Crystal record: FeCoB2 (Imma)

FeCoB2 was derived from FeNiB2 (Imma; itself made from FeB by substitution) by replacing Ni by Co.

How was it computed?
Structure relaxed by PBEsol in the program VASP. Relaxed separately: the machine-learned potential PET-OMat-S.

Computing times, on virtual CPUs of a shared server
Method | k-points | One run
PBEsol (VASP) | 13×13×13 | 3.3 min on 8 CPUs
PET-OMat-S | n/a | under 1 s on 1 CPU
One run is the wall time to compute the 8-atom cell from scratch, at fixed geometry with those k-points, plus any analysis of its bands, orbitals and charges, which differs between methods.

The density of states is a broadened average over interpolated bands, and can be 20% or more from the value at the Fermi level itself. The spins were started parallel, and another order may lie lower.

Where are the atoms?
Orthorhombic, Imma (No. 74), with a = 2.880 Å, b = 2.933 Å, c = 14.565 Å
B 4e (0, 1/4, 0.5362), 4e (0, 1/4, 0.2128)
Fe 4e (0, 1/4, 0.6789)
Co 4e (0, 1/4, 0.0686)

What does the calculation predict?
Property | PBEsol | PET-OMat-S
Formation energy (eV/atom) | −0.436 | −0.357
Spin moment per atom (μB) | 0.32 | n/a
Volume per atom (Å³) | 7.69 | 7.88
Bulk modulus (GPa) | n/a | 272
Density of states at E_F (states/eV per atom) | 0.60 | n/a

It has no band gap in PBEsol, and the states at the Fermi level are mainly Fe d and Co d.

What is known of its stability?
At 0 K, PET-OMat-S finds no imaginary vibration in a supercell of 32 atoms.